Relaxed structures: Ru4Ge3Si

In Ru4Ge3Si, one Ru atom in 16 (next to 6 Ge, 6 Ru and 1 Si) was replaced by Co or Ir. All runs used one cell of 32 atoms, in which the atoms and the lattice relaxed.

Ru4Ge3Si (R3), relaxed in r2SCAN (VASP):
{"group": "R3", "cell": {"a": 6.849, "c": 8.277}, "sites": [["Ge", "9b", 0.1072, 0.7177, 0.304], ["Ru", "3a", 0, 0, 0.375], ["Ru", "9b", 0.0057, 0.2513, 0.8762], ["Si", "3a", 0, 0, 0.0845]]}

Co substituting for Ru (next to 6 Ge, 6 Ru and 1 Si) in Ru4Ge3Si (R3), 1 in 16, spin-polarized, relaxed in r2SCAN (VASP):
{"group": "R3", "cell": {"a": 13.642, "c": 8.285}, "sites": [["Co", "3a", 0, 0, 0.6237], ["Ge", "9b", 0.05, 0.1897, 0.6959], ["Ge", "9b", 0.0533, 0.6969, 0.6947], ["Ge", "9b", 0.1378, 0.0252, 0.3621], ["Ge", "9b", 0.1414, 0.4464, 0.6969], ["Ru", "9b", 0.0001, 0.5008, 0.6257], ["Ru", "9b", 0.0024, 0.377, 0.1237], ["Ru", "9b", 0.0031, 0.8773, 0.1241], ["Ru", "9b", 0.0408, 0.8315, 0.4567], ["Ru", "9b", 0.173, 0.7102, 0.4594], ["Si", "3a", 0, 0, 0.9108], ["Si", "9b", 0.1659, 0.8318, 0.2494]]}

Co substituting for Ru (next to 6 Ge, 6 Ru and 1 Si) in Ru4Ge3Si (R3), 1 in 16, spin-polarized, relaxed in PBEsol (GPAW):
{"group": "R3", "cell": {"a": 13.578, "c": 8.243}, "sites": [["Co", "3a", 0, 0, 0.377], ["Ge", "9b", 0.0234, 0.6367, 0.6376], ["Ge", "9b", 0.0245, 0.1374, 0.6371], ["Ge", "9b", 0.0289, 0.2206, 0.9695], ["Ge", "9b", 0.1897, 0.0497, 0.3047], ["Ru", "9b", 0.0439, 0.8401, 0.2066], ["Ru", "9b", 0.0446, 0.3371, 0.2092], ["Ru", "9b", 0.1265, 0.1219, 0.8753], ["Ru", "9b", 0.163, 0.7061, 0.2082], ["Ru", "9b", 0.1664, 0.8328, 0.7104], ["Si", "3a", 0, 0, 0.0907], ["Si", "9b", 0.0001, 0.5013, 0.0854]]}

Ir substituting for Ru (next to 6 Ge, 6 Ru and 1 Si) in Ru4Ge3Si (R3), 1 in 16, relaxed in r2SCAN (VASP):
{"group": "R3", "cell": {"a": 13.711, "c": 8.293}, "sites": [["Ge", "9b", 0.0249, 0.1391, 0.6397], ["Ge", "9b", 0.0256, 0.6392, 0.637], ["Ge", "9b", 0.0281, 0.2202, 0.9715], ["Ge", "9b", 0.1914, 0.4689, 0.9711], ["Ir", "3a", 0, 0, 0.3711], ["Ru", "9b", 0.0436, 0.8352, 0.2084], ["Ru", "9b", 0.0442, 0.3361, 0.2103], ["Ru", "9b", 0.1256, 0.1228, 0.8762], ["Ru", "9b", 0.1643, 0.707, 0.2099], ["Ru", "9b", 0.1666, 0.3334, 0.7078], ["Si", "3a", 0, 0, 0.0813], ["Si", "9b", 0.166, 0.8325, 0.4174]]}

Ir substituting for Ru (next to 6 Ge, 6 Ru and 1 Si) in Ru4Ge3Si (R3), 1 in 16, relaxed in PBEsol (GPAW):
{"group": "R3", "cell": {"a": 13.639, "c": 8.26}, "sites": [["Ge", "9b", 0.0244, 0.1388, 0.6394], ["Ge", "9b", 0.0249, 0.6387, 0.6368], ["Ge", "9b", 0.0284, 0.22, 0.971], ["Ge", "9b", 0.1906, 0.4687, 0.9706], ["Ir", "3a", 0, 0, 0.3751], ["Ru", "9b", 0.0443, 0.8373, 0.2076], ["Ru", "9b", 0.0448, 0.3377, 0.209], ["Ru", "9b", 0.1266, 0.1223, 0.8753], ["Ru", "9b", 0.1628, 0.7061, 0.2086], ["Ru", "9b", 0.1667, 0.3335, 0.7104], ["Si", "3a", 0, 0, 0.083], ["Si", "9b", 0.1661, 0.8327, 0.4185]]}
